Relaxed structures: Na5WNO4

In Na5WNO4, one N atom in 4 was replaced by C, Si or P. All runs used one cell of 44 atoms, in which the atoms and the lattice relaxed.

Na5WNO4 (Cmc21), relaxed in r2SCAN (our DFT code):
{"group": "Cmc2_1", "cell": {"a": 9.8, "b": 5.759, "c": 10.557}, "sites": [["N", "4a", 0, 0.4061, 0.6895], ["Na", "4a", 0, 0.0879, 0.5046], ["Na", "8b", 0.1848, 0.1511, 0.7354], ["Na", "8b", 0.1914, 0.4817, 0.9848], ["O", "8b", 0.1354, 0.2227, 0.3505], ["O", "8b", 0.1367, 0.1686, 0.1059], ["W", "4a", 0, 0.2906, 0.22]]}

Na5WNO4 (Cmc21), relaxed in PBEsol (our DFT code):
{"group": "Cmc2_1", "cell": {"a": 9.809, "b": 5.781, "c": 10.57}, "sites": [["N", "4a", 0, 0.4064, 0.6888], ["Na", "4a", 0, 0.0873, 0.504], ["Na", "8b", 0.1838, 0.153, 0.7356], ["Na", "8b", 0.1899, 0.4823, 0.9856], ["O", "8b", 0.1352, 0.2239, 0.3501], ["O", "8b", 0.1365, 0.1683, 0.1058], ["W", "4a", 0, 0.2901, 0.2198]]}

Na5WNO4 (Cmc21), relaxed in SG4 (VASP):
{"group": "Cmc2_1", "cell": {"a": 9.844, "b": 5.804, "c": 10.611}, "sites": [["N", "4a", 0, 0.4073, 0.6882], ["Na", "4a", 0, 0.0863, 0.5036], ["Na", "8b", 0.1837, 0.1537, 0.7355], ["Na", "8b", 0.1889, 0.4828, 0.9863], ["O", "8b", 0.1351, 0.2245, 0.35], ["O", "8b", 0.1365, 0.1679, 0.1059], ["W", "4a", 0, 0.2898, 0.2198]]}

Na5WNO4 (Cmc21), relaxed in r2SCAN+D3(BJ) (our DFT code):
{"group": "Cmc2_1", "cell": {"a": 9.748, "b": 5.72, "c": 10.483}, "sites": [["N", "4a", 0, 0.4037, 0.6904], ["Na", "4a", 0, 0.0901, 0.5057], ["Na", "8b", 0.1847, 0.1506, 0.7358], ["Na", "8b", 0.1921, 0.4811, 0.9838], ["O", "8b", 0.136, 0.2208, 0.3509], ["O", "8b", 0.1372, 0.1689, 0.105], ["W", "4a", 0, 0.2906, 0.22]]}

Na5WNO4 (Cmc21), relaxed in HSE06 (our DFT code):
{"group": "Cmc2_1", "cell": {"a": 9.844, "b": 5.769, "c": 10.592}, "sites": [["N", "4a", 0, 0.0933, 0.1916], ["Na", "4a", 0, 0.4152, 0.0032], ["Na", "8b", 0.185, 0.3485, 0.235], ["Na", "8b", 0.1919, 0.0171, 0.485], ["O", "8b", 0.1344, 0.2758, 0.8497], ["O", "8b", 0.1356, 0.329, 0.6064], ["W", "4a", 0, 0.2082, 0.7202]]}

C substituting for N in Na5WNO4 (Cmc21), 1 in 4, spin-polarized, relaxed in r2SCAN (our DFT code):
44
Lattice="0 5.8022 0.0153 9.8218 0 0 -4.9109 -2.9291 -10.5571" pbc="T T T"
Na 4.911 -2.425 -10.498
Na 0 0.449 -10.523
O -1.341 -1.025 -9.457
O 1.341 -1.025 -9.457
O -3.578 1.871 -9.438
O 3.578 1.871 -9.438
N 4.911 -0.572 -8.492
C 0 2.301 -8.469
W 0 -1.629 -8.206
W 4.911 1.186 -8.217
Na -3.066 -2.092 -8.074
Na 3.066 -2.092 -8.074
Na -1.891 0.786 -8.082
Na 1.891 0.786 -8.082
O -1.333 -1.256 -6.839
O 1.333 -1.256 -6.839
O 3.585 1.606 -6.847
O 6.236 1.606 -6.847
Na 3.043 -0.101 -5.429
Na 6.779 -0.101 -5.429
Na -1.874 2.789 -5.443
Na 1.874 2.789 -5.443
Na 0 -0.472 -5.225
Na 4.911 2.411 -5.237
O 3.57 3.877 -4.152
O 6.252 3.877 -4.152
O -1.341 0.989 -4.148
O 1.341 0.989 -4.148
N 4.911 0.529 -3.283
N 0 3.438 -3.243
W 0 1.687 -2.938
W 4.911 4.583 -2.948
Na 3.098 2.015 -2.797
Na 6.724 2.015 -2.797
Na 1.814 4.922 -2.787
Na 8.008 4.922 -2.787
O 1.329 1.288 -1.566
O 8.492 1.288 -1.566
O 3.582 4.193 -1.572
O 6.24 4.193 -1.572
Na 3.009 0.088 -0.159
Na 6.813 0.088 -0.159
Na 1.884 3.01 -0.176
Na 7.938 3.01 -0.176

C substituting for N in Na5WNO4 (Cmc21), 1 in 4, spin-polarized, relaxed in PBEsol (our DFT code):
44
Lattice="0 5.8204 0.0158 9.8241 0 0 -4.9121 -2.9391 -10.5733" pbc="T T T"
Na 4.912 -2.438 -10.522
Na 0 0.454 -10.54
O -1.346 -1.029 -9.469
O 1.346 -1.029 -9.469
O -3.578 1.882 -9.449
O 3.578 1.882 -9.449
N 4.912 -0.571 -8.523
C 0 2.312 -8.49
W 0 -1.634 -8.225
W 4.912 1.193 -8.231
Na -3.088 -2.084 -8.08
Na 3.088 -2.084 -8.08
Na -1.874 0.799 -8.079
Na 1.874 0.799 -8.079
O -1.336 -1.269 -6.858
O 1.336 -1.269 -6.858
O 3.589 1.603 -6.86
O 6.235 1.603 -6.86
Na 3.065 -0.098 -5.423
Na 6.759 -0.098 -5.423
Na -1.845 2.798 -5.445
Na 1.845 2.798 -5.445
Na 0 -0.458 -5.251
Na 4.912 2.419 -5.248
O -1.341 0.986 -4.151
O 1.341 0.986 -4.151
O 3.572 3.884 -4.158
O 6.252 3.884 -4.158
N 4.912 0.526 -3.305
N 0 3.444 -3.268
W 4.912 4.592 -2.955
W 0 1.688 -2.945
Na 3.107 2.009 -2.8
Na 6.717 2.009 -2.8
Na 1.804 4.922 -2.793
Na 8.021 4.922 -2.793
O 1.328 1.302 -1.57
O 8.496 1.302 -1.57
O 3.584 4.213 -1.579
O 6.24 4.213 -1.579
Na 3.03 0.085 -0.154
Na 6.794 0.085 -0.154
Na 1.865 3.017 -0.163
Na 7.959 3.017 -0.163

C substituting for N in Na5WNO4 (Cmc21), 1 in 4, spin-polarized, relaxed in r2SCAN+D3(BJ) (our DFT code):
44
Lattice="0 5.7635 0.0147 9.7689 0 0 -4.8845 -2.9086 -10.4823" pbc="T T T"
Na 4.884 -2.392 -10.41
Na 0 0.455 -10.44
O -1.34 -1.018 -9.398
O 1.34 -1.018 -9.398
O -3.554 1.86 -9.379
O 3.554 1.86 -9.379
N 4.884 -0.581 -8.431
C 0 2.275 -8.405
W 4.884 1.178 -8.16
W 0 -1.618 -8.147
Na -3.052 -2.079 -8.014
Na 3.052 -2.079 -8.014
Na -1.88 0.78 -8.023
Na 1.88 0.78 -8.023
O -1.332 -1.241 -6.785
O 1.332 -1.241 -6.785
O 3.562 1.603 -6.794
O 6.207 1.603 -6.794
Na 3.024 -0.103 -5.398
Na 6.745 -0.103 -5.398
Na -1.871 2.767 -5.415
Na 1.871 2.767 -5.415
Na 0 -0.484 -5.176
Na 4.884 2.38 -5.186
O -1.339 0.984 -4.127
O 1.339 0.984 -4.127
O 3.546 3.852 -4.131
O 6.223 3.852 -4.131
N 4.884 0.539 -3.258
N 0 3.429 -3.218
W 0 1.677 -2.921
W 4.884 4.553 -2.929
Na 3.082 2.007 -2.771
Na 6.687 2.007 -2.771
Na 1.802 4.895 -2.763
Na 7.967 4.895 -2.763
O 1.327 1.27 -1.551
O 8.442 1.27 -1.551
O 3.557 4.157 -1.557
O 6.212 4.157 -1.557
Na 2.988 0.091 -0.167
Na 6.781 0.091 -0.167
Na 1.874 2.993 -0.183
Na 7.895 2.993 -0.183

C substituting for N in Na5WNO4 (Cmc21), 1 in 4, spin-polarized, relaxed in HSE06 (our DFT code):
44
Lattice="0 5.8129 0.0161 9.8634 0 0 -4.9317 -2.9358 -10.5906" pbc="T T T"
Na 0 0.443 -10.561
Na 4.932 -2.454 -10.549
O -1.334 -1.039 -9.481
O 1.334 -1.039 -9.481
O -3.604 1.859 -9.461
O 3.604 1.859 -9.461
N 4.932 -0.569 -8.5
C 0 2.302 -8.49
W 0 -1.642 -8.235
W 4.932 1.179 -8.239
Na -3.078 -2.097 -8.102
Na 3.078 -2.097 -8.102
Na -1.898 0.79 -8.109
Na 1.898 0.79 -8.109
O -1.325 -1.272 -6.872
O 1.325 -1.272 -6.872
O 3.611 1.599 -6.876
O 6.252 1.599 -6.876
Na -1.886 2.801 -5.453
Na 1.886 2.801 -5.453
Na 3.057 -0.096 -5.442
Na 6.807 -0.096 -5.442
Na 0 -0.447 -5.264
Na 4.932 2.435 -5.267
O -1.336 1.003 -4.155
O 1.336 1.003 -4.155
O 3.596 3.895 -4.157
O 6.268 3.895 -4.157
N 4.932 0.524 -3.278
N 0 3.438 -3.236
W 4.932 4.598 -2.953
W 0 1.696 -2.946
Na 3.109 2.015 -2.808
Na 6.754 2.015 -2.808
Na 1.823 4.927 -2.801
Na 8.04 4.927 -2.801
O 1.325 1.299 -1.578
O 8.539 1.299 -1.578
O 3.607 4.212 -1.583
O 6.256 4.212 -1.583
Na 3.015 0.083 -0.157
Na 6.849 0.083 -0.157
Na 1.896 3.009 -0.173
Na 7.967 3.009 -0.173

Si substituting for N in Na5WNO4 (Cmc21), 1 in 4, spin-polarized, relaxed in r2SCAN (our DFT code):
44
Lattice="0 5.9695 0.011 9.815 0 0 -4.9075 -3.0063 -10.5975" pbc="T T T"
O -1.349 -1.13 -9.48
O 1.349 -1.13 -9.48
O -3.575 1.851 -9.475
O 3.575 1.851 -9.475
N 4.908 -0.532 -8.323
W 0 -1.546 -8.178
Na -2.197 0.505 -8.175
Na 2.197 0.505 -8.175
W 4.908 1.247 -8.202
Si 0 2.072 -8.16
Na -3.067 -2.227 -8.115
Na 3.067 -2.227 -8.115
O -1.353 -1.149 -6.87
O 1.353 -1.149 -6.87
O 3.584 1.736 -6.867
O 6.231 1.736 -6.867
Na 0 0.204 -5.64
Na -1.795 2.973 -5.502
Na 1.795 2.973 -5.502
Na 3.079 0.012 -5.395
Na 6.736 0.012 -5.395
Na 4.908 2.699 -5.361
O 3.563 4.063 -4.202
O 6.252 4.063 -4.202
O -1.344 1.158 -4.129
O 1.344 1.158 -4.129
N 4.908 0.509 -3.191
W 4.908 4.711 -2.959
Na 1.797 5.093 -2.864
Na 8.018 5.093 -2.864
W 0 1.722 -2.84
Na 3.087 2.096 -2.844
Na 6.728 2.096 -2.844
N 0 3.494 -2.841
O 3.571 4.246 -1.617
O 6.244 4.246 -1.617
O 1.349 1.197 -1.532
O 8.466 1.197 -1.532
Na 1.814 3.099 -0.323
Na 8.001 3.099 -0.323
Na 3.061 0.031 -0.194
Na 6.754 0.031 -0.194
Na 0 0.259 -0.052
Na 4.908 3.284 -0.087

Si substituting for N in Na5WNO4 (Cmc21), 1 in 4, spin-polarized, relaxed in PBEsol (our DFT code):
44
Lattice="0 5.9731 0.0104 9.84 0 0 -4.92 -3.007 -10.6112" pbc="T T T"
O -1.342 -1.134 -9.496
O 1.342 -1.134 -9.496
O -3.589 1.848 -9.489
O 3.589 1.848 -9.489
N 4.92 -0.541 -8.337
W 0 -1.548 -8.188
Na -2.199 0.509 -8.186
Na 2.199 0.509 -8.186
W 4.92 1.244 -8.215
Si 0 2.067 -8.172
Na -3.068 -2.238 -8.127
Na 3.068 -2.238 -8.127
O -1.347 -1.154 -6.874
O 1.347 -1.154 -6.874
O 3.598 1.732 -6.878
O 6.242 1.732 -6.878
Na 0 0.203 -5.643
Na -1.796 2.973 -5.511
Na 1.796 2.973 -5.511
Na 3.106 0.019 -5.398
Na 6.734 0.019 -5.398
Na 4.92 2.721 -5.383
O 3.575 4.07 -4.206
O 6.265 4.07 -4.206
O -1.343 1.168 -4.133
O 1.343 1.168 -4.133
N 4.92 0.517 -3.2
W 4.92 4.716 -2.963
Na 1.795 5.092 -2.869
Na 8.045 5.092 -2.869
W 0 1.726 -2.841
Na 3.103 2.092 -2.847
Na 6.737 2.092 -2.847
N 0 3.505 -2.835
O 3.584 4.259 -1.619
O 6.256 4.259 -1.619
O 1.348 1.202 -1.535
O 8.492 1.202 -1.535
Na 1.798 3.106 -0.328
Na 8.042 3.106 -0.328
Na 3.071 0.028 -0.189
Na 6.769 0.028 -0.189
Na 4.92 3.284 -0.09
Na 0 0.261 -0.049

Si substituting for N in Na5WNO4 (Cmc21), 1 in 4, spin-polarized, relaxed in r2SCAN+D3(BJ) (our DFT code):
44
Lattice="0 5.9243 0.0117 9.7578 0 0 -4.8789 -2.985 -10.5098" pbc="T T T"
Na 4.879 -2.609 -10.479
O -1.347 -1.122 -9.413
O 1.347 -1.122 -9.413
O -3.55 1.86 -9.404
O 3.55 1.86 -9.404
N 4.879 -0.544 -8.315
W 0 -1.539 -8.113
Na -2.185 0.498 -8.117
Na 2.185 0.498 -8.117
W 4.879 1.233 -8.148
Si 0 2.042 -8.089
Na -3.051 -2.211 -8.025
Na 3.051 -2.211 -8.025
O -1.353 -1.144 -6.805
O 1.353 -1.144 -6.805
O 3.559 1.703 -6.807
O 6.199 1.703 -6.807
Na 0 0.185 -5.587
Na -1.781 2.942 -5.451
Na 1.781 2.942 -5.451
Na 3.043 -0.007 -5.357
Na 6.714 -0.007 -5.357
Na 4.879 2.583 -5.259
O 3.537 4.015 -4.178
O 6.22 4.015 -4.178
O -1.343 1.134 -4.097
O 1.343 1.134 -4.097
N 4.879 0.52 -3.206
W 4.879 4.677 -2.95
W 0 1.708 -2.817
Na 3.07 2.08 -2.81
Na 6.688 2.08 -2.81
N 0 3.479 -2.844
Na 1.779 5.057 -2.835
Na 7.979 5.057 -2.835
O 3.546 4.223 -1.603
O 6.212 4.223 -1.603
O 1.346 1.199 -1.507
O 8.411 1.199 -1.507
Na 1.8 3.099 -0.324
Na 7.958 3.099 -0.324
Na 3.033 0.039 -0.194
Na 6.725 0.039 -0.194
Na 4.879 3.265 -0.088

P substituting for N in Na5WNO4 (Cmc21), 1 in 4, relaxed in r2SCAN (our DFT code):
44
Lattice="0 5.9163 0.0092 9.849 0 0 -4.9245 -2.9775 -10.556" pbc="T T T"
O -1.328 -1.112 -9.443
O 1.328 -1.112 -9.443
O -3.595 1.84 -9.443
O 3.595 1.84 -9.443
N 4.924 -0.562 -8.341
W 4.924 1.215 -8.181
Na -3.059 -2.215 -8.075
Na 3.059 -2.215 -8.075
W 0 -1.602 -8.149
Na -2.154 0.562 -8.148
Na 2.154 0.562 -8.148
P 0 2.08 -8.142
O -1.333 -1.138 -6.845
O 1.333 -1.138 -6.845
O 3.603 1.691 -6.838
O 6.246 1.691 -6.838
Na 0 0.217 -5.639
Na -1.831 2.932 -5.506
Na 1.831 2.932 -5.506
Na 3.075 -0.011 -5.385
Na 6.774 -0.011 -5.385
Na 4.924 2.598 -5.297
O 3.579 4.014 -4.184
O 6.27 4.014 -4.184
O -1.345 1.151 -4.127
O 1.345 1.151 -4.127
N 4.924 0.524 -3.21
W 4.924 4.675 -2.953
Na 1.803 5.05 -2.85
Na 8.046 5.05 -2.85
W 0 1.711 -2.834
Na 3.093 2.078 -2.825
Na 6.756 2.078 -2.825
N 0 3.48 -2.831
O 3.589 4.228 -1.6
O 6.26 4.228 -1.6
O 1.35 1.19 -1.528
O 8.499 1.19 -1.528
Na 1.812 3.079 -0.316
Na 8.037 3.079 -0.316
Na 3.042 0.032 -0.172
Na 6.806 0.032 -0.172
Na 4.924 3.288 -0.062
Na 0 0.326 0.001

P substituting for N in Na5WNO4 (Cmc21), 1 in 4, relaxed in PBEsol (our DFT code):
44
Lattice="0 5.9366 0.0109 9.8514 0 0 -4.9257 -2.9907 -10.5681" pbc="T T T"
O -1.326 -1.122 -9.451
O 1.326 -1.122 -9.451
O -3.596 1.839 -9.454
O 3.596 1.839 -9.454
N 4.926 -0.566 -8.344
W 0 -1.608 -8.156
Na -2.147 0.566 -8.154
Na 2.147 0.566 -8.154
W 4.926 1.218 -8.189
Na -3.069 -2.221 -8.085
Na 3.069 -2.221 -8.085
P 0 2.085 -8.147
O -1.332 -1.147 -6.852
O 1.332 -1.147 -6.852
O 3.605 1.695 -6.847
O 6.246 1.695 -6.847
Na 0 0.222 -5.65
Na -1.809 2.942 -5.507
Na 1.809 2.942 -5.507
Na 3.1 -0.006 -5.384
Na 6.751 -0.006 -5.384
Na 4.926 2.63 -5.319
O 3.581 4.027 -4.184
O 6.271 4.027 -4.184
O -1.344 1.155 -4.13
O 1.344 1.155 -4.13
N 4.926 0.522 -3.219
W 4.926 4.688 -2.954
Na 1.796 5.059 -2.853
Na 8.055 5.059 -2.853
W 0 1.714 -2.837
Na 3.103 2.074 -2.83
Na 6.749 2.074 -2.83
N 0 3.491 -2.839
O 3.592 4.248 -1.6
O 6.26 4.248 -1.6
O 1.349 1.197 -1.53
O 8.502 1.197 -1.53
Na 1.794 3.088 -0.318
Na 8.057 3.088 -0.318
Na 3.061 0.029 -0.167
Na 6.791 0.029 -0.167
Na 4.926 3.303 -0.057
Na 0 0.31 -0.011

P substituting for N in Na5WNO4 (Cmc21), 1 in 4, relaxed in SG4 (VASP):
44
Lattice="0 5.9613 0.0076 9.8827 0 0 -4.9413 -2.9972 -10.6112" pbc="T T T"
O -1.329 -1.124 -9.488
O 1.329 -1.124 -9.488
O -3.607 1.841 -9.494
O 3.607 1.841 -9.494
N 4.941 -0.558 -8.352
W 0 -1.608 -8.189
Na -2.152 0.575 -8.188
Na 2.152 0.575 -8.188
W 4.941 1.23 -8.218
P 0 2.105 -8.185
Na -3.076 -2.225 -8.128
Na 3.076 -2.225 -8.128
O -1.334 -1.146 -6.881
O 1.334 -1.146 -6.881
O 3.615 1.717 -6.876
O 6.267 1.717 -6.876
Na 0 0.241 -5.681
Na -1.81 2.958 -5.541
Na 1.81 2.958 -5.541
Na 3.127 0.008 -5.403
Na 6.756 0.008 -5.403
Na 4.941 2.688 -5.368
O 3.591 4.056 -4.203
O 6.292 4.056 -4.203
O -1.347 1.174 -4.149
O 1.347 1.174 -4.149
N 4.941 0.522 -3.209
W 4.941 4.707 -2.962
Na 1.805 5.081 -2.872
Na 8.077 5.081 -2.872
W 0 1.721 -2.845
Na 3.113 2.086 -2.844
Na 6.769 2.086 -2.844
N 0 3.503 -2.815
O 3.603 4.258 -1.608
O 6.28 4.258 -1.608
O 1.354 1.189 -1.541
O 8.529 1.189 -1.541
Na 1.782 3.095 -0.328
Na 8.101 3.095 -0.328
Na 3.085 0.02 -0.163
Na 6.797 0.02 -0.163
Na 4.941 3.312 -0.057
Na 0 0.257 -0.047

P substituting for N in Na5WNO4 (Cmc21), 1 in 4, relaxed in r2SCAN+D3(BJ) (our DFT code):
44
Lattice="0 5.8742 0.009 9.7899 0 0 -4.8949 -2.9561 -10.4713" pbc="T T T"
Na 4.895 -2.552 -10.412
O -1.327 -1.105 -9.377
O 1.327 -1.105 -9.377
O -3.569 1.844 -9.375
O 3.569 1.844 -9.375
N 4.895 -0.571 -8.313
W 0 -1.593 -8.085
Na -2.144 0.554 -8.09
Na 2.144 0.554 -8.09
W 4.895 1.205 -8.125
P 0 2.052 -8.072
Na -3.043 -2.198 -7.996
Na 3.043 -2.198 -7.996
O -1.332 -1.13 -6.783
O 1.332 -1.13 -6.783
O 3.577 1.671 -6.779
O 6.212 1.671 -6.779
Na 0 0.212 -5.593
Na -1.819 2.905 -5.461
Na 1.819 2.905 -5.461
Na 3.047 -0.022 -5.347
Na 6.743 -0.022 -5.347
Na 4.895 2.521 -5.218
O 3.552 3.974 -4.161
O 6.238 3.974 -4.161
O -1.344 1.134 -4.098
O 1.344 1.134 -4.098
N 4.895 0.532 -3.208
W 4.895 4.643 -2.939
W 0 1.698 -2.81
Na 3.075 2.064 -2.794
Na 6.715 2.064 -2.794
N 0 3.465 -2.82
Na 1.788 5.017 -2.825
Na 8.002 5.017 -2.825
O 3.563 4.199 -1.586
O 6.227 4.199 -1.586
O 1.348 1.184 -1.505
O 8.442 1.184 -1.505
Na 1.8 3.072 -0.319
Na 7.99 3.072 -0.319
Na 3.017 0.037 -0.176
Na 6.773 0.037 -0.176
Na 4.895 3.27 -0.061

P substituting for N in Na5WNO4 (Cmc21), 1 in 4, relaxed in HSE06 (our DFT code):
44
Lattice="0 5.931 0.0054 9.8876 0 0 -4.9438 -2.9781 -10.6025" pbc="T T T"
O -1.32 -1.123 -9.47
O 1.32 -1.123 -9.47
O -3.619 1.808 -9.478
O 3.619 1.808 -9.478
N 4.944 -0.547 -8.283
W 0 -1.606 -8.181
Na -2.158 0.573 -8.178
Na 2.158 0.573 -8.178
W 4.944 1.219 -8.198
P 0 2.091 -8.179
Na -3.07 -2.216 -8.14
Na 3.07 -2.216 -8.14
O -1.323 -1.138 -6.886
O 1.323 -1.138 -6.886
O 3.624 1.725 -6.874
O 6.263 1.725 -6.874
Na 0 0.243 -5.67
Na -1.843 2.95 -5.548
Na 1.843 2.95 -5.548
Na 3.1 0.021 -5.409
Na 6.788 0.021 -5.409
Na 4.944 2.754 -5.409
O 3.602 4.066 -4.192
O 6.286 4.066 -4.192
O -1.338 1.188 -4.143
O 1.338 1.188 -4.143
N 4.944 0.519 -3.137
Na 3.108 2.086 -2.851
Na 6.78 2.086 -2.851
W 4.944 4.694 -2.944
Na 1.82 5.061 -2.874
Na 8.067 5.061 -2.874
W 0 1.727 -2.843
N 0 3.485 -2.798
O 1.344 1.181 -1.55
O 8.543 1.181 -1.55
O 3.611 4.225 -1.608
O 6.277 4.225 -1.608
Na 1.825 3.061 -0.325
Na 8.063 3.061 -0.325
Na 3.07 0.017 -0.172
Na 6.818 0.017 -0.172
Na 0 0.165 -0.11
Na 4.944 3.277 -0.065
